Tetragonal YBaCuRuO5 from first principles

This crystal was modelled from YBaCuFeO5 (P4mm) by replacing Fe by Cr, then replacing Cr by Ru.

How was it computed?
Structure relaxed by PBEsol in the program VASP. Relaxed separately: the machine-learned potential MACE-MPA-0.

Computing times, on virtual CPUs of a shared server
Method | k-points | One run
PBEsol (VASP) | 8×8×4 | 1.9 min on 12 CPUs
SCAN (VASP) | 8×8×4 | 13 min on 12 CPUs
MACE-MPA-0 | n/a | under 1 s on 1 CPU
One run is the wall time to compute the 9-atom cell from scratch, at fixed geometry with those k-points, plus any analysis of its bands, orbitals and charges, which differs between methods.

A machine-learned potential finds that this structure, once disturbed, distorts and gains at least 9 meV per atom. The density of states is a broadened average over interpolated bands, and can be 20% or more from the value at the Fermi level itself. PBEsol often misses the gap of magnetic compounds like this one. The spins were started parallel, and another order may lie lower.

Where are the atoms?
The crystal is tetragonal (P4mm). Its primitive cell in fractional coordinates:
a, b, c = 3.901, 3.901, 7.452 Å; α, β, γ = 90°, 90°, 90°
O 0.5 0 0.6554
O 0 0.5 0.6554
O 0.5 0 0.2781
O 0 0.5 0.2781
O 0 0 0.9462
Ru 0 0 0.6812
Cu 0 0 0.2623
Y 0.5 0.5 0.4513
Ba 0.5 0.5 0.98

What is known of its stability?
At 0 K, MACE-MPA-0 finds it unstable, with imaginary vibration in a supercell of 36 atoms (down to 108i cm⁻¹).

What does the calculation predict?
Property | Method and value
Formation energy (eV/atom) | PBEsol gives −2.012
Spin moment per atom (μB) | PBEsol gives 0.04
Volume per atom (Å³) | PBEsol gives 12.60, MACE-MPA-0 gives 13.40
Bulk modulus (GPa) | MACE-MPA-0 gives 110
Density of states at E_F (states/eV per atom) | PBEsol gives 0.42

It has no band gap in PBEsol, and the states at the Fermi level are mainly Ru d and O p.